Relaxed structures: Ru2B3

In Ru2B3, one Ru atom in 16 was replaced by Sc or Zr. All runs used one cell of 40 atoms, in which the atoms and the lattice relaxed.

Sc substituting for Ru in Ru2B3 (P63/mmc), 1 in 16, relaxed in r2SCAN (VASP):
{"group": "P3m1", "cell": {"a": 5.817, "c": 12.969}, "sites": [["B", "1a", 0, 0, 0.0298], ["B", "1a", 0, 0, 0.2511], ["B", "1a", 0, 0, 0.4771], ["B", "1c", "2/3", "1/3", 0.5303], ["B", "1c", "2/3", "1/3", 0.747], ["B", "1c", "2/3", "1/3", 0.9727], ["B", "3d", 0.0002, 0.5001, 0.0307], ["B", "3d", 0.0029, 0.5015, 0.4679], ["B", "3d", 0.0039, 0.502, 0.2482], ["B", "3d", 0.1656, 0.3311, 0.9703], ["B", "3d", 0.1664, 0.3329, 0.5218], ["B", "3d", 0.1788, 0.3575, 0.7601], ["Ru", "1a", 0, 0, 0.8618], ["Ru", "1c", "2/3", "1/3", 0.1406], ["Ru", "1c", "2/3", "1/3", 0.3595], ["Ru", "3d", 0.1658, 0.3316, 0.1387], ["Ru", "3d", 0.1679, 0.3359, 0.3556], ["Ru", "3d", 0.5005, 0.001, 0.8625], ["Ru", "3d", 0.501, 0.0021, 0.6388], ["Sc", "1a", 0, 0, 0.6463]]}

Sc substituting for Ru in Ru2B3 (P63/mmc), 1 in 16, relaxed in PBEsol (Quantum ESPRESSO):
{"group": "P3m1", "cell": {"a": 5.781, "c": 12.933}, "sites": [["B", "1a", 0, 0, 0.0301], ["B", "1a", 0, 0, 0.2508], ["B", "1a", 0, 0, 0.476], ["B", "1c", "2/3", "1/3", 0.5305], ["B", "1c", "2/3", "1/3", 0.7478], ["B", "1c", "2/3", "1/3", 0.9722], ["B", "3d", 0.0003, 0.5001, 0.0309], ["B", "3d", 0.0025, 0.5012, 0.4679], ["B", "3d", 0.0036, 0.5018, 0.2484], ["B", "3d", 0.1656, 0.3312, 0.97], ["B", "3d", 0.1666, 0.3333, 0.5227], ["B", "3d", 0.1779, 0.3557, 0.759], ["Ru", "1a", 0, 0, 0.8614], ["Ru", "1c", "2/3", "1/3", 0.1407], ["Ru", "1c", "2/3", "1/3", 0.3594], ["Ru", "3d", 0.1658, 0.3317, 0.139], ["Ru", "3d", 0.1678, 0.3355, 0.356], ["Ru", "3d", 0.5005, 0.0011, 0.8622], ["Ru", "3d", 0.5009, 0.0018, 0.639], ["Sc", "1a", 0, 0, 0.6458]]}

Sc substituting for Ru in Ru2B3 (P63/mmc), 1 in 16, relaxed in BEEF-vdW (VASP):
{"group": "P3m1", "cell": {"a": 5.832, "c": 13.057}, "sites": [["B", "1a", 0, 0, 0.0292], ["B", "1a", 0, 0, 0.2509], ["B", "1a", 0, 0, 0.4778], ["B", "1c", "2/3", "1/3", 0.5296], ["B", "1c", "2/3", "1/3", 0.7475], ["B", "1c", "2/3", "1/3", 0.9732], ["B", "3d", 0.0002, 0.5001, 0.0301], ["B", "3d", 0.0031, 0.5015, 0.4686], ["B", "3d", 0.0039, 0.502, 0.2483], ["B", "3d", 0.1656, 0.3311, 0.9708], ["B", "3d", 0.166, 0.332, 0.5218], ["B", "3d", 0.1786, 0.3571, 0.7593], ["Ru", "1a", 0, 0, 0.8615], ["Ru", "1c", "2/3", "1/3", 0.1408], ["Ru", "1c", "2/3", "1/3", 0.3596], ["Ru", "3d", 0.1658, 0.3317, 0.1388], ["Ru", "3d", 0.1679, 0.3358, 0.3557], ["Ru", "3d", 0.5006, 0.0011, 0.8623], ["Ru", "3d", 0.501, 0.002, 0.639], ["Sc", "1a", 0, 0, 0.6462]]}

Zr substituting for Ru in Ru2B3 (P63/mmc), 1 in 16, relaxed in r2SCAN (VASP):
{"group": "P3m1", "cell": {"a": 5.829, "c": 12.986}, "sites": [["B", "1a", 0, 0, 0.0312], ["B", "1a", 0, 0, 0.2504], ["B", "1a", 0, 0, 0.4743], ["B", "1c", "2/3", "1/3", 0.5291], ["B", "1c", "2/3", "1/3", 0.748], ["B", "1c", "2/3", "1/3", 0.9728], ["B", "3d", 0.0001, 0.5001, 0.0313], ["B", "3d", 0.0027, 0.5013, 0.2482], ["B", "3d", 0.0034, 0.5017, 0.4672], ["B", "3d", 0.1656, 0.3311, 0.971], ["B", "3d", 0.1662, 0.3324, 0.5211], ["B", "3d", 0.1787, 0.3575, 0.7609], ["Ru", "1a", 0, 0, 0.8641], ["Ru", "1c", "2/3", "1/3", 0.1406], ["Ru", "1c", "2/3", "1/3", 0.3594], ["Ru", "3d", 0.166, 0.332, 0.1388], ["Ru", "3d", 0.168, 0.336, 0.3549], ["Ru", "3d", 0.5004, 0.0007, 0.8631], ["Ru", "3d", 0.5013, 0.0025, 0.6386], ["Zr", "1a", 0, 0, 0.6449]]}

Zr substituting for Ru in Ru2B3 (P63/mmc), 1 in 16, relaxed in PBEsol (Quantum ESPRESSO):
{"group": "P3m1", "cell": {"a": 5.792, "c": 12.957}, "sites": [["B", "1a", 0, 0, 0.0315], ["B", "1a", 0, 0, 0.2502], ["B", "1a", 0, 0, 0.4733], ["B", "1c", "2/3", "1/3", 0.5293], ["B", "1c", "2/3", "1/3", 0.7488], ["B", "1c", "2/3", "1/3", 0.9725], ["B", "3d", 0.0002, 0.5001, 0.0315], ["B", "3d", 0.0024, 0.5012, 0.2482], ["B", "3d", 0.0028, 0.5014, 0.4672], ["B", "3d", 0.1656, 0.3311, 0.9708], ["B", "3d", 0.1665, 0.3331, 0.5218], ["B", "3d", 0.1783, 0.3565, 0.7599], ["Ru", "1a", 0, 0, 0.8638], ["Ru", "1c", "2/3", "1/3", 0.1407], ["Ru", "1c", "2/3", "1/3", 0.3591], ["Ru", "3d", 0.166, 0.3321, 0.1391], ["Ru", "3d", 0.1679, 0.3357, 0.3552], ["Ru", "3d", 0.5004, 0.0008, 0.863], ["Ru", "3d", 0.5011, 0.0022, 0.6387], ["Zr", "1a", 0, 0, 0.6448]]}

Zr substituting for Ru in Ru2B3 (P63/mmc), 1 in 16, relaxed in BEEF-vdW (VASP):
{"group": "P3m1", "cell": {"a": 5.844, "c": 13.076}, "sites": [["B", "1a", 0, 0, 0.0307], ["B", "1a", 0, 0, 0.2503], ["B", "1a", 0, 0, 0.4748], ["B", "1c", "2/3", "1/3", 0.5284], ["B", "1c", "2/3", "1/3", 0.7485], ["B", "1c", "2/3", "1/3", 0.9734], ["B", "3d", 0.0001, 0.5001, 0.0307], ["B", "3d", 0.0026, 0.5013, 0.2482], ["B", "3d", 0.0033, 0.5016, 0.4679], ["B", "3d", 0.1655, 0.3311, 0.9715], ["B", "3d", 0.166, 0.3321, 0.521], ["B", "3d", 0.1788, 0.3577, 0.7603], ["Ru", "1a", 0, 0, 0.8638], ["Ru", "1c", "2/3", "1/3", 0.1407], ["Ru", "1c", "2/3", "1/3", 0.3593], ["Ru", "3d", 0.1661, 0.3321, 0.1389], ["Ru", "3d", 0.168, 0.336, 0.3549], ["Ru", "3d", 0.5004, 0.0008, 0.863], ["Ru", "3d", 0.5012, 0.0024, 0.6387], ["Zr", "1a", 0, 0, 0.6449]]}
